Relaxed structures: BaSnO3

The amount of Si in BaSnO3 was varied, by putting it in place of one Sn atom in cells of 40 and 20 atoms. In each cell the atoms and the lattice relaxed.

BaSnO3 (Pm-3m), relaxed in rev-vdW-DF2 (VASP):
{"group": "Pm-3m", "cell": {"a": 4.15}, "sites": [["Ba", "1a", 0, 0, 0], ["O", "3c", 0, 0.5, 0.5], ["Sn", "1b", 0.5, 0.5, 0.5]]}

Si substituting for Sn in BaSnO3 (Pm-3m), 12.5% Si, relaxed in HSE06 (our DFT code):
{"group": "Pm-3m", "cell": {"a": 8.16}, "sites": [["Ba", "8g", 0.2452, 0.2452, 0.2452], ["O", "6e", 0, 0, 0.2305], ["O", "6f", 0.2486, 0.5, 0.5], ["O", "12h", 0, 0.2479, 0.5], ["Si", "1a", 0, 0, 0], ["Sn", "1b", 0.5, 0.5, 0.5], ["Sn", "3c", 0, 0.5, 0.5], ["Sn", "3d", 0, 0, 0.5]]}

Si substituting for Sn in BaSnO3 (Pm-3m), 12.5% Si, relaxed in PBEsol (our DFT code):
{"group": "Pm-3m", "cell": {"a": 8.161}, "sites": [["Ba", "8g", 0.2453, 0.2453, 0.2453], ["O", "6e", 0, 0, 0.2305], ["O", "6f", 0.2487, 0.5, 0.5], ["O", "12h", 0, 0.2481, 0.5], ["Si", "1a", 0, 0, 0], ["Sn", "1b", 0.5, 0.5, 0.5], ["Sn", "3c", 0, 0.5, 0.5], ["Sn", "3d", 0, 0, 0.5]]}

Si substituting for Sn in BaSnO3 (Pm-3m), 12.5% Si, relaxed in r2SCAN (our DFT code):
{"group": "Pm-3m", "cell": {"a": 8.18}, "sites": [["Ba", "8g", 0.2454, 0.2454, 0.2454], ["O", "6e", 0, 0, 0.2305], ["O", "6f", 0.2487, 0.5, 0.5], ["O", "12h", 0, 0.248, 0.5], ["Si", "1a", 0, 0, 0], ["Sn", "1b", 0.5, 0.5, 0.5], ["Sn", "3c", 0, 0.5, 0.5], ["Sn", "3d", 0, 0, 0.5]]}

Si substituting for Sn in BaSnO3 (Pm-3m), 12.5% Si, relaxed in rev-vdW-DF2 (VASP):
{"group": "Pm-3m", "cell": {"a": 8.215}, "sites": [["Ba", "8g", 0.2454, 0.2454, 0.2454], ["O", "6e", 0, 0, 0.2305], ["O", "6f", 0.2487, 0.5, 0.5], ["O", "12h", 0, 0.2481, 0.5], ["Si", "1a", 0, 0, 0], ["Sn", "1b", 0.5, 0.5, 0.5], ["Sn", "3c", 0, 0.5, 0.5], ["Sn", "3d", 0, 0, 0.5]]}

Si substituting for Sn in BaSnO3 (Pm-3m), 25% Si, relaxed in HSE06 (our DFT code):
{"group": "Im-3m", "cell": {"a": 8.065}, "sites": [["Ba", "8c", 0.25, 0.25, 0.25], ["O", "12d", 0, 0.25, 0.5], ["O", "12e", 0, 0, 0.2327], ["Si", "2a", 0, 0, 0], ["Sn", "6b", 0, 0, 0.5]]}

Si substituting for Sn in BaSnO3 (Pm-3m), 25% Si, relaxed in PBEsol (our DFT code):
{"group": "Im-3m", "cell": {"a": 8.067}, "sites": [["Ba", "8c", 0.25, 0.25, 0.25], ["O", "12d", 0, 0.25, 0.5], ["O", "12e", 0, 0, 0.2326], ["Si", "2a", 0, 0, 0], ["Sn", "6b", 0, 0, 0.5]]}

Si substituting for Sn in BaSnO3 (Pm-3m), 25% Si, relaxed in r2SCAN (our DFT code):
{"group": "Im-3m", "cell": {"a": 8.088}, "sites": [["Ba", "8c", 0.25, 0.25, 0.25], ["O", "12d", 0, 0.25, 0.5], ["O", "12e", 0, 0, 0.2326], ["Si", "2a", 0, 0, 0], ["Sn", "6b", 0, 0, 0.5]]}

Si substituting for Sn in BaSnO3 (Pm-3m), 25% Si, relaxed in rev-vdW-DF2 (VASP):
{"group": "Im-3m", "cell": {"a": 8.121}, "sites": [["Ba", "8c", 0.25, 0.25, 0.25], ["O", "12d", 0, 0.25, 0.5], ["O", "12e", 0, 0, 0.2325], ["Si", "2a", 0, 0, 0], ["Sn", "6b", 0, 0, 0.5]]}
